Relaxed structures: CoCuAl4

In CoCuAl4, every Cu atom was replaced by Ni or Rh. Each began in the structure of CoCuAl4, and the atoms and the lattice relaxed within its symmetry.

CoCuAl4 (R-3m), relaxed in PBE (VASP):
{"group": "R-3m", "cell": {"a": 4.052, "c": 19.854}, "sites": [["Al", "6c", 0, 0, 0.1211], ["Al", "6c", 0, 0, 0.3702], ["Co", "3a", 0, 0, 0], ["Cu", "3b", 0, 0, 0.5]]}

CoNiAl4 (R-3m), relaxed in PBE (VASP):
{"group": "R-3m", "cell": {"a": 4.005, "c": 19.693}, "sites": [["Al", "6c", 0, 0, 0.1236], ["Al", "6c", 0, 0, 0.3737], ["Co", "3a", 0, 0, 0], ["Ni", "3b", 0, 0, 0.5]]}
